Relaxed structures: InAlB2P4

Biaxial strain was applied to InAlB2P4 in the (0001) plane. Positive strain is tensile. Indices refer to the conventional cell of the ordered crystal (P3m1). The atoms and the rest of the lattice relaxed, so that the only stress is the imposed one.

InAlB2P4 (P3m1), relaxed in SCAN+rVV10 (VASP):
{"group": "P3m1", "cell": {"a": 3.562, "c": 12.238}, "sites": [["Al", "1a", 0, 0, 0.7735], ["B", "1a", 0, 0, 0.2312], ["B", "1c", "2/3", "1/3", 0.0179], ["In", "1c", "2/3", "1/3", 0.4935], ["P", "1a", 0, 0, 0.3909], ["P", "1a", 0, 0, 0.967], ["P", "1c", "2/3", "1/3", 0.1803], ["P", "1c", "2/3", "1/3", 0.6957]]}

InAlB2P4 (P3m1), -1.5% biaxial strain in the (0001) plane, relaxed in r2SCAN (VASP):
{"group": "P3m1", "cell": {"a": 3.525, "c": 12.324}, "sites": [["Al", "1a", 0, 0, 0.7748], ["B", "1a", 0, 0, 0.2309], ["B", "1c", "2/3", "1/3", 0.0182], ["In", "1c", "2/3", "1/3", 0.494], ["P", "1a", 0, 0, 0.3897], ["P", "1a", 0, 0, 0.9674], ["P", "1c", "2/3", "1/3", 0.1799], ["P", "1c", "2/3", "1/3", 0.6951]]}

InAlB2P4 (P3m1), -1.5% biaxial strain in the (0001) plane, relaxed in PBEsol (VASP):
{"group": "P3m1", "cell": {"a": 3.492, "c": 12.338}, "sites": [["Al", "1a", 0, 0, 0.7772], ["B", "1a", 0, 0, 0.2288], ["B", "1c", "2/3", "1/3", 0.0183], ["In", "1c", "2/3", "1/3", 0.4949], ["P", "1a", 0, 0, 0.3873], ["P", "1a", 0, 0, 0.9695], ["P", "1c", "2/3", "1/3", 0.1795], ["P", "1c", "2/3", "1/3", 0.6944]]}

InAlB2P4 (P3m1), -1.5% biaxial strain in the (0001) plane, relaxed in SCAN+rVV10 (VASP):
{"group": "P3m1", "cell": {"a": 3.508, "c": 12.295}, "sites": [["Al", "1a", 0, 0, 0.7751], ["B", "1a", 0, 0, 0.2305], ["B", "1c", "2/3", "1/3", 0.0182], ["In", "1c", "2/3", "1/3", 0.4943], ["P", "1a", 0, 0, 0.3894], ["P", "1a", 0, 0, 0.9676], ["P", "1c", "2/3", "1/3", 0.18], ["P", "1c", "2/3", "1/3", 0.6948]]}

InAlB2P4 (P3m1), -3% biaxial strain in the (0001) plane, relaxed in r2SCAN (VASP):
{"group": "P3m1", "cell": {"a": 3.471, "c": 12.393}, "sites": [["Al", "1a", 0, 0, 0.7767], ["B", "1a", 0, 0, 0.2298], ["B", "1c", "2/3", "1/3", 0.0185], ["In", "1c", "2/3", "1/3", 0.4952], ["P", "1a", 0, 0, 0.3878], ["P", "1a", 0, 0, 0.968], ["P", "1c", "2/3", "1/3", 0.1793], ["P", "1c", "2/3", "1/3", 0.6946]]}

InAlB2P4 (P3m1), -3% biaxial strain in the (0001) plane, relaxed in PBEsol (VASP):
{"group": "P3m1", "cell": {"a": 3.439, "c": 12.435}, "sites": [["Al", "1a", 0, 0, 0.7789], ["B", "1a", 0, 0, 0.2281], ["B", "1c", "2/3", "1/3", 0.0188], ["In", "1c", "2/3", "1/3", 0.4963], ["P", "1a", 0, 0, 0.3852], ["P", "1a", 0, 0, 0.9699], ["P", "1c", "2/3", "1/3", 0.1789], ["P", "1c", "2/3", "1/3", 0.6939]]}

InAlB2P4 (P3m1), -3% biaxial strain in the (0001) plane, relaxed in SCAN+rVV10 (VASP):
{"group": "P3m1", "cell": {"a": 3.455, "c": 12.368}, "sites": [["Al", "1a", 0, 0, 0.7768], ["B", "1a", 0, 0, 0.2298], ["B", "1c", "2/3", "1/3", 0.0185], ["In", "1c", "2/3", "1/3", 0.4955], ["P", "1a", 0, 0, 0.3878], ["P", "1a", 0, 0, 0.968], ["P", "1c", "2/3", "1/3", 0.1796], ["P", "1c", "2/3", "1/3", 0.6941]]}

InAlB2P4 (P3m1), -4.5% biaxial strain in the (0001) plane, relaxed in r2SCAN (VASP):
{"group": "P3m1", "cell": {"a": 3.417, "c": 12.481}, "sites": [["Al", "1a", 0, 0, 0.7782], ["B", "1a", 0, 0, 0.229], ["B", "1c", "2/3", "1/3", 0.019], ["In", "1c", "2/3", "1/3", 0.4965], ["P", "1a", 0, 0, 0.3858], ["P", "1a", 0, 0, 0.9685], ["P", "1c", "2/3", "1/3", 0.1787], ["P", "1c", "2/3", "1/3", 0.6942]]}

InAlB2P4 (P3m1), -4.5% biaxial strain in the (0001) plane, relaxed in PBEsol (VASP):
{"group": "P3m1", "cell": {"a": 3.386, "c": 12.647}, "sites": [["Al", "1a", 0, 0, 0.7817], ["B", "1a", 0, 0, 0.2261], ["B", "1c", "2/3", "1/3", 0.0196], ["In", "1c", "2/3", "1/3", 0.4984], ["P", "1a", 0, 0, 0.381], ["P", "1a", 0, 0, 0.9706], ["P", "1c", "2/3", "1/3", 0.1772], ["P", "1c", "2/3", "1/3", 0.6953]]}

InAlB2P4 (P3m1), -4.5% biaxial strain in the (0001) plane, relaxed in SCAN+rVV10 (VASP):
{"group": "P3m1", "cell": {"a": 3.401, "c": 12.459}, "sites": [["Al", "1a", 0, 0, 0.7783], ["B", "1a", 0, 0, 0.2292], ["B", "1c", "2/3", "1/3", 0.019], ["In", "1c", "2/3", "1/3", 0.4966], ["P", "1a", 0, 0, 0.3859], ["P", "1a", 0, 0, 0.9684], ["P", "1c", "2/3", "1/3", 0.179], ["P", "1c", "2/3", "1/3", 0.6936]]}

InAlB2P4 (P3m1), -4.5% biaxial strain in the (0001) plane, other dimensions held, relaxed in r2SCAN (VASP):
{"group": "P3m1", "cell": {"a": 3.417, "c": 12.268}, "sites": [["Al", "1a", 0, 0, 0.7781], ["B", "1a", 0, 0, 0.2288], ["B", "1c", "2/3", "1/3", 0.0181], ["In", "1c", "2/3", "1/3", 0.4966], ["P", "1a", 0, 0, 0.3866], ["P", "1a", 0, 0, 0.9684], ["P", "1c", "2/3", "1/3", 0.179], ["P", "1c", "2/3", "1/3", 0.6944]]}

InAlB2P4 (P3m1), -4.5% biaxial strain in the (0001) plane, other dimensions held, relaxed in PBEsol (VASP):
{"group": "P3m1", "cell": {"a": 3.386, "c": 12.266}, "sites": [["Al", "1a", 0, 0, 0.7805], ["B", "1a", 0, 0, 0.2268], ["B", "1c", "2/3", "1/3", 0.0182], ["In", "1c", "2/3", "1/3", 0.498], ["P", "1a", 0, 0, 0.3839], ["P", "1a", 0, 0, 0.9703], ["P", "1c", "2/3", "1/3", 0.1784], ["P", "1c", "2/3", "1/3", 0.6939]]}

InAlB2P4 (P3m1), -4.5% biaxial strain in the (0001) plane, other dimensions held, relaxed in SCAN+rVV10 (VASP):
{"group": "P3m1", "cell": {"a": 3.401, "c": 12.238}, "sites": [["Al", "1a", 0, 0, 0.7781], ["B", "1a", 0, 0, 0.2289], ["B", "1c", "2/3", "1/3", 0.0181], ["In", "1c", "2/3", "1/3", 0.4968], ["P", "1a", 0, 0, 0.3868], ["P", "1a", 0, 0, 0.9683], ["P", "1c", "2/3", "1/3", 0.1793], ["P", "1c", "2/3", "1/3", 0.6938]]}
